Relaxed structures: CdS

Films of CdS with (110) faces were cut to different thicknesses. Each has the bulk's composition, and bare surfaces. The in-plane lattice was held at the bulk's, and all atoms relaxed.

The (110) surface of CdS (F-43m), 4.2 Å film, relaxed in PBE (VASP):
4
Lattice="5.9324 0 0 0 4.1949 0 0 0 15.0972" pbc="T T F"
S 4.235 0 6.328
Cd 3.181 2.097 7.187
Cd 0.214 0 7.91
S 1.269 2.097 8.769

The (110) surface of CdS (F-43m), 6.3 Å film, relaxed in PBE (VASP):
6
Lattice="5.9324 0 0 0 4.1949 0 0 0 17.1945" pbc="T T F"
S 4.418 0 6.37
Cd 3.184 2.097 6.869
Cd 5.723 0 8.597
S 1.319 2.097 8.597
Cd 3.184 2.097 10.326
S 4.418 0 10.824

The (110) surface of CdS (F-43m), 8.4 Å film, relaxed in PBE (VASP):
8
Lattice="5.9324 0 0 0 4.1949 0 0 0 19.2917" pbc="T T F"
S 4.402 0 6.329
Cd 3.231 2.097 6.989
Cd 5.826 0 8.424
S 1.371 2.097 8.682
S 4.338 0 10.61
Cd 2.86 2.097 10.867
Cd 0.265 0 12.303
S 1.436 2.097 12.963
